Crystal record: Co3IrSi8 (C2/m)

This crystal was derived from Co3NiSi8 (C2/m; itself made from CoSi2 by substitution) by replacing Ni by Ir.

Method
We optimised the atoms and lattice with plane-wave PBEsol, keeping the symmetry. For comparison we relaxed it with the machine-learned potential PET-OMat-S and r2SCAN.

Computing times, on virtual CPUs of a shared Intel Xeon (Granite Rapids) server
Method | k-points | One run
PBEsol | 8×8×5 | 2.6 min on 1 CPU
r2SCAN | 8×8×5 | 4.7 min on 1 CPU
PET-OMat-S | n/a | under 1 s on 1 CPU
One run is the wall time to compute the 12-atom cell from scratch, at fixed geometry with those k-points, plus any analysis of its bands, orbitals and charges, which differs between methods.

The density of states is a broadened average over interpolated bands, and can be 20% or more from the value at the Fermi level itself. The properties listed below are for a state with no moment on Co.

Properties
Property | PBEsol | PET-OMat-S | r2SCAN
Formation energy (eV/atom) | −0.562 | −0.441 | −0.429
Volume per atom (Å³) | 13.14 | 13.62 | 13.16
Bulk modulus (GPa) | n/a | 163 | n/a
Density of states within 0.4 eV of E_F (states/eV per atom) | 0.35 | n/a | 0.32

It has no band gap in PBEsol, and the states at the Fermi level are mainly Si p and Co d.

Stability
At 0 K, PET-OMat-S finds no imaginary vibration at the zone centre.

Structure
The crystal is monoclinic (C2/m). Its primitive cell in extended XYZ format, in Å:
12
Lattice="1.8966 1.0352 6.235 -1.8988 1.0343 6.2345 0.0015 -6.6492 0.0752" pbc="T T T"
Si 0 -0.033 2.339
Si 0.001 -4.55 0.936
Si -0.001 -2.339 8.727
Si -0.001 0.023 7.045
Si -0.002 -0.03 11.609
Si 0 -4.547 10.206
Si 0 -4.602 5.499
Si 0 -2.24 3.817
Co 0 0 0
Co -0.001 -0.088 9.328
Co 0.001 -4.491 3.216
Ir 0 -2.29 6.272